Crystal record: BaPbHf2O6 (Cm)

BaPbHf2O6 was derived from BaPbZr2O6 (Cm; itself made from BaTiO3 by substitution) by replacing Zr by Hf.

Method
r2SCAN: meta-GGA DFT (our DFT code), gave the structure
PBEsol: plane-wave DFT (our DFT code), relaxed for itself
MACE-MPA-0+D3(BJ): machine-learned potential, relaxed for itself

Computing times, on virtual CPUs of a shared Intel Xeon (Granite Rapids) server
Method | k-points | One run
r2SCAN (our DFT code) | 6×6×3 | 67 s on 1 CPU
r2SCAN (VASP) | 6×6×3 | not given
PBEsol (our DFT code) | 6×6×3 | 46 s on 1 CPU
mBJ (VASP) | 6×6×3 | not given
PBE0@PBE (GPAW) | 3×3×2 | not given
G0W0@PBE (VASP) | 3×3×1 | not given
MACE-MPA-0+D3(BJ) | n/a | under 1 s on 1 CPU
One run is the wall time to compute the 10-atom cell from scratch, at fixed geometry with those k-points, plus any analysis of its bands, orbitals and charges, which differs between methods.

To within 0.02 Å, the relaxed crystal has the higher symmetry Amm2. In a test of crystals so near a higher symmetry, about one in twenty had stopped over 1 meV per atom short of its minimum. Spin-orbit coupling is left out of the properties listed below, though the crystal holds Pb. A review of the runs doubts the band gap from G0W0@PBE (VASP), as the step to a band edge, which was taken from another method's bands, may not hold here.

Structure
The crystal is monoclinic (Cm). Its primitive cell in extended XYZ format, in Å:
10
Lattice="2.9635 -2.9359 0.006 2.9635 2.9359 0.006 -0.0169 0 8.3096" pbc="T T T"
O 1.586 1.514 2.061
O 1.586 -1.514 2.061
O 3.013 0 4.137
O 1.578 1.514 6.208
O 1.578 -1.514 6.208
O 3.161 0 8.292
Hf 2.957 0 2.054
Hf 2.949 0 6.219
Ba -0.002 0 4.13
Pb 5.543 0 8.296

Stability
At 0 K, PBEsol finds it unstable, with imaginary vibration at the zone centre (down to 30i cm⁻¹).

Properties
Band gap (eV): r2SCAN gives 4.22, PBEsol gives 3.66
Formation energy (eV/atom): r2SCAN gives −3.200, PBEsol gives −2.992, MACE-MPA-0+D3(BJ) gives −3.203
Volume per atom (Å³): r2SCAN gives 14.46, PBEsol gives 14.28, MACE-MPA-0+D3(BJ) gives 14.51
Harmonic-mean electron mass (m_e): r2SCAN gives 0.923, PBEsol gives 0.950

In r2SCAN the gap is indirect; the valence edge is mainly O p; the conduction edge is mainly Pb p and O p. The hybrid PBE0@PBE in the program GPAW disagrees on the band gap, giving 5.94 eV.

Experiment
A sample of this composition has been made, with a cell that fits Pm-3m (Ma et al., 2022).